Relaxed structures: InAu2Sb

A uniaxial stress strained InAu2Sb along [010]. Positive strain is tensile. Indices refer to the conventional cell of the ordered crystal (Pm). The atoms and the rest of the lattice relaxed, so that the only stress is the imposed one.

InAu2Sb (Pm), relaxed in r2SCAN+SOC (our DFT code):
{"group": "Pm", "cell": {"a": 4.149, "b": 3.908, "c": 5.559, "beta": 103.63}, "sites": [["Au", "1a", 0.0019, 0, 0.0034], ["Au", "1b", 0.6679, 0.5, 0.6111], ["In", "1a", 0.1493, 0, 0.5206], ["Sb", "1b", 0.525, 0.5, 0.0932]]}

InAu2Sb (Pm), relaxed in HSE06 (our DFT code) (doubtful: it relaxed to a cell whose proportions differ from the given one's by over 8%):
{"group": "Pm", "cell": {"a": 4.346, "b": 3.717, "c": 5.616, "beta": 104.48}, "sites": [["Au", "1a", 0.0043, 0, 0.9983], ["Au", "1b", 0.6666, 0.5, 0.6149], ["In", "1a", 0.1452, 0, 0.5164], ["Sb", "1b", 0.5279, 0.5, 0.0987]]}

InAu2Sb (Pm), relaxed in HSEsol+SOC (our DFT code) (doubtful: it relaxed to a cell whose proportions differ from the given one's by over 8%):
{"group": "Pm", "cell": {"a": 4.239, "b": 3.695, "c": 5.536, "beta": 104.43}, "sites": [["Au", "1a", 0.9991, 0, 0.9947], ["Au", "1b", 0.6722, 0.5, 0.6177], ["In", "1a", 0.1492, 0, 0.5145], ["Sb", "1b", 0.5236, 0.5, 0.1012]]}

InAu2Sb (Pm), relaxed in rev-vdW-DF2 (CP2K):
{"group": "Pm", "cell": {"a": 4.158, "b": 3.968, "c": 5.679, "beta": 105.22}, "sites": [["Au", "1a", 0.9865, 0, 0.9963], ["Au", "1b", 0.6849, 0.5, 0.6163], ["In", "1a", 0.1595, 0, 0.5192], ["Sb", "1b", 0.5133, 0.5, 0.0964]]}

InAu2Sb (Pm), -1.5% uniaxial strain along [010], relaxed in r2SCAN (our DFT code):
{"group": "Pm", "cell": {"a": 4.204, "b": 3.869, "c": 5.577, "beta": 103.31}, "sites": [["Au", "1a", 0.0071, 0, 0.007], ["Au", "1b", 0.6624, 0.5, 0.6077], ["In", "1a", 0.1453, 0, 0.5222], ["Sb", "1b", 0.5293, 0.5, 0.0912]]}

InAu2Sb (Pm), -1.5% uniaxial strain along [010], relaxed in PBEsol (our DFT code):
{"group": "Pm", "cell": {"a": 4.126, "b": 3.831, "c": 5.594, "beta": 105.08}, "sites": [["Au", "1a", 0.9892, 0, 0.9973], ["Au", "1b", 0.6816, 0.5, 0.6153], ["In", "1a", 0.1565, 0, 0.5179], ["Sb", "1b", 0.5168, 0.5, 0.0977]]}

InAu2Sb (Pm), -1.5% uniaxial strain along [010], relaxed in r2SCAN+SOC (our DFT code):
{"group": "Pm", "cell": {"a": 4.194, "b": 3.85, "c": 5.563, "beta": 103.54}, "sites": [["Au", "1a", 0.0036, 0, 0.0034], ["Au", "1b", 0.666, 0.5, 0.6109], ["In", "1a", 0.148, 0, 0.5203], ["Sb", "1b", 0.5265, 0.5, 0.0936]]}

InAu2Sb (Pm), -1.5% uniaxial strain along [010], relaxed in HSE06 (our DFT code) (doubtful: it relaxed to a cell whose proportions differ from the given one's by over 8%):
{"group": "Pm", "cell": {"a": 4.393, "b": 3.661, "c": 5.621, "beta": 104.39}, "sites": [["Au", "1a", 0.0049, 0, 0.9987], ["Au", "1b", 0.6656, 0.5, 0.6143], ["In", "1a", 0.1448, 0, 0.5164], ["Sb", "1b", 0.5288, 0.5, 0.0989]]}

InAu2Sb (Pm), -1.5% uniaxial strain along [010], relaxed in HSEsol+SOC (our DFT code) (doubtful: it relaxed to a cell whose proportions differ from the given one's by over 8%):
{"group": "Pm", "cell": {"a": 4.287, "b": 3.639, "c": 5.541, "beta": 104.31}, "sites": [["Au", "1a", 0.0007, 0, 0.9954], ["Au", "1b", 0.6703, 0.5, 0.6172], ["In", "1a", 0.148, 0, 0.5144], ["Sb", "1b", 0.525, 0.5, 0.1012]]}

InAu2Sb (Pm), -1.5% uniaxial strain along [010], relaxed in rev-vdW-DF2 (CP2K):
{"group": "Pm", "cell": {"a": 4.205, "b": 3.909, "c": 5.686, "beta": 105.09}, "sites": [["Au", "1a", 0.9892, 0, 0.9966], ["Au", "1b", 0.6821, 0.5, 0.6159], ["In", "1a", 0.1574, 0, 0.5188], ["Sb", "1b", 0.5154, 0.5, 0.0968]]}

InAu2Sb (Pm), -0.75% uniaxial strain along [010], relaxed in r2SCAN (our DFT code):
{"group": "Pm", "cell": {"a": 4.179, "b": 3.899, "c": 5.577, "beta": 103.35}, "sites": [["Au", "1a", 0.0064, 0, 0.007], ["Au", "1b", 0.6631, 0.5, 0.6078], ["In", "1a", 0.1458, 0, 0.5223], ["Sb", "1b", 0.5287, 0.5, 0.091]]}

InAu2Sb (Pm), -0.75% uniaxial strain along [010], relaxed in PBEsol (our DFT code):
{"group": "Pm", "cell": {"a": 4.102, "b": 3.86, "c": 5.59, "beta": 105.15}, "sites": [["Au", "1a", 0.988, 0, 0.9972], ["Au", "1b", 0.6828, 0.5, 0.6154], ["In", "1a", 0.1575, 0, 0.5181], ["Sb", "1b", 0.5158, 0.5, 0.0974]]}

InAu2Sb (Pm), -0.75% uniaxial strain along [010], relaxed in r2SCAN+SOC (our DFT code):
{"group": "Pm", "cell": {"a": 4.171, "b": 3.879, "c": 5.561, "beta": 103.57}, "sites": [["Au", "1a", 0.0029, 0, 0.0034], ["Au", "1b", 0.6668, 0.5, 0.611], ["In", "1a", 0.1485, 0, 0.5204], ["Sb", "1b", 0.5259, 0.5, 0.0934]]}

InAu2Sb (Pm), -0.75% uniaxial strain along [010], relaxed in HSE06 (our DFT code) (doubtful: it relaxed to a cell whose proportions differ from the given one's by over 8%):
{"group": "Pm", "cell": {"a": 4.368, "b": 3.689, "c": 5.619, "beta": 104.44}, "sites": [["Au", "1a", 0.0047, 0, 0.9984], ["Au", "1b", 0.6661, 0.5, 0.6146], ["In", "1a", 0.145, 0, 0.5163], ["Sb", "1b", 0.5284, 0.5, 0.0988]]}

InAu2Sb (Pm), -0.75% uniaxial strain along [010], relaxed in HSEsol+SOC (our DFT code) (doubtful: it relaxed to a cell whose proportions differ from the given one's by over 8%):
{"group": "Pm", "cell": {"a": 4.263, "b": 3.667, "c": 5.539, "beta": 104.35}, "sites": [["Au", "1a", 0.9999, 0, 0.9951], ["Au", "1b", 0.6713, 0.5, 0.6174], ["In", "1a", 0.1486, 0, 0.5145], ["Sb", "1b", 0.5243, 0.5, 0.1012]]}

InAu2Sb (Pm), -0.75% uniaxial strain along [010], relaxed in rev-vdW-DF2 (CP2K):
{"group": "Pm", "cell": {"a": 4.18, "b": 3.939, "c": 5.684, "beta": 105.15}, "sites": [["Au", "1a", 0.9878, 0, 0.9966], ["Au", "1b", 0.6834, 0.5, 0.6159], ["In", "1a", 0.1584, 0, 0.5191], ["Sb", "1b", 0.5144, 0.5, 0.0966]]}

InAu2Sb (Pm), +0.75% uniaxial strain along [010], relaxed in r2SCAN (our DFT code):
{"group": "Pm", "cell": {"a": 4.128, "b": 3.957, "c": 5.578, "beta": 103.28}, "sites": [["Au", "1a", 0.0052, 0, 0.0074], ["Au", "1b", 0.6644, 0.5, 0.6077], ["In", "1a", 0.1469, 0, 0.5226], ["Sb", "1b", 0.5277, 0.5, 0.0905]]}

InAu2Sb (Pm), +0.75% uniaxial strain along [010], relaxed in PBEsol (our DFT code):
{"group": "Pm", "cell": {"a": 4.059, "b": 3.919, "c": 5.581, "beta": 105.25}, "sites": [["Au", "1a", 0.9855, 0, 0.9968], ["Au", "1b", 0.6853, 0.5, 0.6159], ["In", "1a", 0.1594, 0, 0.5185], ["Sb", "1b", 0.5139, 0.5, 0.097]]}

InAu2Sb (Pm), +0.75% uniaxial strain along [010], relaxed in r2SCAN+SOC (our DFT code):
{"group": "Pm", "cell": {"a": 4.127, "b": 3.938, "c": 5.555, "beta": 103.68}, "sites": [["Au", "1a", 0.0012, 0, 0.0032], ["Au", "1b", 0.6687, 0.5, 0.6113], ["In", "1a", 0.1499, 0, 0.5207], ["Sb", "1b", 0.5243, 0.5, 0.093]]}

InAu2Sb (Pm), +0.75% uniaxial strain along [010], relaxed in HSE06 (our DFT code) (doubtful: it relaxed to a cell whose proportions differ from the given one's by over 8%):
{"group": "Pm", "cell": {"a": 4.324, "b": 3.745, "c": 5.613, "beta": 104.55}, "sites": [["Au", "1a", 0.0039, 0, 0.9982], ["Au", "1b", 0.6672, 0.5, 0.615], ["In", "1a", 0.1455, 0, 0.5166], ["Sb", "1b", 0.5275, 0.5, 0.0984]]}

InAu2Sb (Pm), +0.75% uniaxial strain along [010], relaxed in HSEsol+SOC (our DFT code) (doubtful: it relaxed to a cell whose proportions differ from the given one's by over 8%):
{"group": "Pm", "cell": {"a": 4.214, "b": 3.722, "c": 5.537, "beta": 104.51}, "sites": [["Au", "1a", 0.9982, 0, 0.9947], ["Au", "1b", 0.6731, 0.5, 0.6177], ["In", "1a", 0.1498, 0, 0.5148], ["Sb", "1b", 0.523, 0.5, 0.101]]}

InAu2Sb (Pm), +0.75% uniaxial strain along [010], relaxed in rev-vdW-DF2 (CP2K):
{"group": "Pm", "cell": {"a": 4.136, "b": 3.999, "c": 5.676, "beta": 105.25}, "sites": [["Au", "1a", 0.9853, 0, 0.9963], ["Au", "1b", 0.6859, 0.5, 0.6162], ["In", "1a", 0.1604, 0, 0.5196], ["Sb", "1b", 0.5125, 0.5, 0.0961]]}

InAu2Sb (Pm), +1.5% uniaxial strain along [010], relaxed in r2SCAN (our DFT code):
{"group": "Pm", "cell": {"a": 4.102, "b": 3.987, "c": 5.575, "beta": 103.18}, "sites": [["Au", "1a", 0.0044, 0, 0.0076], ["Au", "1b", 0.665, 0.5, 0.6076], ["In", "1a", 0.1477, 0, 0.5228], ["Sb", "1b", 0.5271, 0.5, 0.0902]]}

InAu2Sb (Pm), +1.5% uniaxial strain along [010], relaxed in PBEsol (our DFT code):
{"group": "Pm", "cell": {"a": 4.037, "b": 3.948, "c": 5.575, "beta": 105.32}, "sites": [["Au", "1a", 0.9842, 0, 0.9965], ["Au", "1b", 0.6867, 0.5, 0.6161], ["In", "1a", 0.1605, 0, 0.5188], ["Sb", "1b", 0.5128, 0.5, 0.0968]]}

InAu2Sb (Pm), +1.5% uniaxial strain along [010], relaxed in r2SCAN+SOC (our DFT code):
{"group": "Pm", "cell": {"a": 4.105, "b": 3.967, "c": 5.549, "beta": 103.75}, "sites": [["Au", "1a", 0.0002, 0, 0.0029], ["Au", "1b", 0.6699, 0.5, 0.6117], ["In", "1a", 0.1508, 0, 0.5207], ["Sb", "1b", 0.5233, 0.5, 0.093]]}

InAu2Sb (Pm), +1.5% uniaxial strain along [010], relaxed in HSE06 (our DFT code) (doubtful: it relaxed to a cell whose proportions differ from the given one's by over 8%):
{"group": "Pm", "cell": {"a": 4.302, "b": 3.773, "c": 5.612, "beta": 104.61}, "sites": [["Au", "1a", 0.0033, 0, 0.9982], ["Au", "1b", 0.6679, 0.5, 0.6151], ["In", "1a", 0.1458, 0, 0.5168], ["Sb", "1b", 0.5272, 0.5, 0.0981]]}

InAu2Sb (Pm), +1.5% uniaxial strain along [010], relaxed in HSEsol+SOC (our DFT code) (doubtful: it relaxed to a cell whose proportions differ from the given one's by over 8%):
{"group": "Pm", "cell": {"a": 4.187, "b": 3.75, "c": 5.532, "beta": 104.51}, "sites": [["Au", "1a", 0.9967, 0, 0.9944], ["Au", "1b", 0.6746, 0.5, 0.6179], ["In", "1a", 0.1509, 0, 0.5148], ["Sb", "1b", 0.5219, 0.5, 0.101]]}

InAu2Sb (Pm), +1.5% uniaxial strain along [010], relaxed in rev-vdW-DF2 (CP2K):
{"group": "Pm", "cell": {"a": 4.116, "b": 4.028, "c": 5.669, "beta": 105.32}, "sites": [["Au", "1a", 0.9843, 0, 0.9962], ["Au", "1b", 0.687, 0.5, 0.6164], ["In", "1a", 0.1613, 0, 0.5199], ["Sb", "1b", 0.5114, 0.5, 0.0957]]}

InAu2Sb (Pm), +1.5% uniaxial strain along [010], other dimensions held, relaxed in r2SCAN (our DFT code):
{"group": "Pm", "cell": {"a": 4.152, "b": 3.987, "c": 5.579, "beta": 103.37}, "sites": [["Au", "1a", 0.0067, 0, 0.0086], ["Au", "1b", 0.6626, 0.5, 0.6066], ["In", "1a", 0.1462, 0, 0.524], ["Sb", "1b", 0.5285, 0.5, 0.0891]]}

InAu2Sb (Pm), +1.5% uniaxial strain along [010], other dimensions held, relaxed in PBEsol (our DFT code):
{"group": "Pm", "cell": {"a": 4.08, "b": 3.948, "c": 5.585, "beta": 105.2}, "sites": [["Au", "1a", 0.9869, 0, 0.9972], ["Au", "1b", 0.684, 0.5, 0.6158], ["In", "1a", 0.1591, 0, 0.5192], ["Sb", "1b", 0.5141, 0.5, 0.096]]}

InAu2Sb (Pm), +1.5% uniaxial strain along [010], other dimensions held, relaxed in r2SCAN+SOC (our DFT code):
{"group": "Pm", "cell": {"a": 4.149, "b": 3.967, "c": 5.558, "beta": 103.63}, "sites": [["Au", "1a", 0.0028, 0, 0.0042], ["Au", "1b", 0.667, 0.5, 0.6105], ["In", "1a", 0.1493, 0, 0.5217], ["Sb", "1b", 0.525, 0.5, 0.0917]]}

InAu2Sb (Pm), +1.5% uniaxial strain along [010], other dimensions held, relaxed in HSE06 (our DFT code) (doubtful: it relaxed to a cell whose proportions differ from the given one's by over 8%):
{"group": "Pm", "cell": {"a": 4.346, "b": 3.773, "c": 5.616, "beta": 104.47}, "sites": [["Au", "1a", 0.0042, 0, 0.9986], ["Au", "1b", 0.6667, 0.5, 0.6148], ["In", "1a", 0.1458, 0, 0.5172], ["Sb", "1b", 0.5273, 0.5, 0.0976]]}

InAu2Sb (Pm), +1.5% uniaxial strain along [010], other dimensions held, relaxed in HSEsol+SOC (our DFT code) (doubtful: it relaxed to a cell whose proportions differ from the given one's by over 8%):
{"group": "Pm", "cell": {"a": 4.24, "b": 3.75, "c": 5.538, "beta": 104.42}, "sites": [["Au", "1a", 0.9984, 0, 0.9948], ["Au", "1b", 0.673, 0.5, 0.6179], ["In", "1a", 0.1503, 0, 0.5153], ["Sb", "1b", 0.5223, 0.5, 0.1003]]}

InAu2Sb (Pm), +1.5% uniaxial strain along [010], other dimensions held, relaxed in rev-vdW-DF2 (CP2K):
{"group": "Pm", "cell": {"a": 4.157, "b": 4.028, "c": 5.68, "beta": 105.19}, "sites": [["Au", "1a", 0.9875, 0, 0.9968], ["Au", "1b", 0.6839, 0.5, 0.6162], ["In", "1a", 0.1596, 0, 0.5203], ["Sb", "1b", 0.513, 0.5, 0.0949]]}
